Relaxed structures: RuIrAgCu

In RuIrAgCu, every Ru atom was replaced by Al or Rh. Each began in the structure of RuIrAgCu, and the atoms and the lattice relaxed within its symmetry.

RuIrAgCu (P3m1), relaxed in optB88-vdW (VASP):
{"group": "P3m1", "cell": {"a": 2.743, "c": 8.982}, "sites": [["Ag", "1a", 0, 0, 0.4911], ["Cu", "1b", "1/3", "2/3", 0.239], ["Ir", "1b", "1/3", "2/3", 0.7681], ["Ru", "1a", 0, 0, 0.0018]]}

RuIrAgCu (P3m1), relaxed in revPBE (SIESTA):
{"group": "P3m1", "cell": {"a": 2.753, "c": 9.039}, "sites": [["Ag", "1a", 0, 0, 0.493], ["Cu", "1b", "1/3", "2/3", 0.2391], ["Ir", "1b", "1/3", "2/3", 0.768], ["Ru", "1a", 0, 0, 0.9999]]}

AlIrAgCu (P3m1), relaxed in optB88-vdW (VASP):
{"group": "P3m1", "cell": {"a": 2.837, "c": 8.503}, "sites": [["Ag", "1a", 0, 0, 0.4902], ["Al", "1a", 0, 0, 0.0021], ["Cu", "1b", "1/3", "2/3", 0.2311], ["Ir", "1b", "1/3", "2/3", 0.7765]]}

AlIrAgCu (P3m1), relaxed in r2SCAN (our DFT code):
{"group": "P3m1", "cell": {"a": 2.796, "c": 8.5}, "sites": [["Ag", "1a", 0, 0, 0.4898], ["Al", "1a", 0, 0, 0.0021], ["Cu", "1b", "1/3", "2/3", 0.2319], ["Ir", "1b", "1/3", "2/3", 0.7762]]}

RhIrAgCu (P3m1), relaxed in optB88-vdW (VASP):
{"group": "P3m1", "cell": {"a": 2.739, "c": 9.028}, "sites": [["Ag", "1a", 0, 0, 0.4903], ["Cu", "1b", "1/3", "2/3", 0.2406], ["Ir", "1b", "1/3", "2/3", 0.7649], ["Rh", "1a", 0, 0, 0.0042]]}

RhIrAgCu (P3m1), relaxed in r2SCAN (our DFT code):
{"group": "P3m1", "cell": {"a": 2.713, "c": 8.945}, "sites": [["Ag", "1a", 0, 0, 0.4898], ["Cu", "1b", "1/3", "2/3", 0.2404], ["Ir", "1b", "1/3", "2/3", 0.7655], ["Rh", "1a", 0, 0, 0.0043]]}

RhIrAgCu (P3m1), relaxed in revPBE (SIESTA):
{"group": "P3m1", "cell": {"a": 2.753, "c": 9.078}, "sites": [["Ag", "1a", 0, 0, 0.4923], ["Cu", "1b", "1/3", "2/3", 0.2406], ["Ir", "1b", "1/3", "2/3", 0.7648], ["Rh", "1a", 0, 0, 0.0023]]}

AlIrAgCu (P3m1), held on the lattice of RuIrAgCu, relaxed in PBEsol (our DFT code):
{"group": "P3m1", "cell": {"a": 2.704, "c": 8.828}, "sites": [["Ag", "1a", 0, 0, 0.4912], ["Al", "1a", 0, 0, 0.0015], ["Cu", "1b", "1/3", "2/3", 0.232], ["Ir", "1b", "1/3", "2/3", 0.7753]]}

AlIrAgCu (P3m1), held on the lattice of RuIrAgCu, relaxed in optB88-vdW (VASP):
{"group": "P3m1", "cell": {"a": 2.743, "c": 8.982}, "sites": [["Ag", "1a", 0, 0, 0.4909], ["Al", "1a", 0, 0, 0.001], ["Cu", "1b", "1/3", "2/3", 0.2294], ["Ir", "1b", "1/3", "2/3", 0.7787]]}

AlIrAgCu (P3m1), held on the lattice of RuIrAgCu, relaxed in r2SCAN (our DFT code):
{"group": "P3m1", "cell": {"a": 2.716, "c": 8.909}, "sites": [["Ag", "1a", 0, 0, 0.4905], ["Al", "1a", 0, 0, 0.0009], ["Cu", "1b", "1/3", "2/3", 0.2299], ["Ir", "1b", "1/3", "2/3", 0.7787]]}
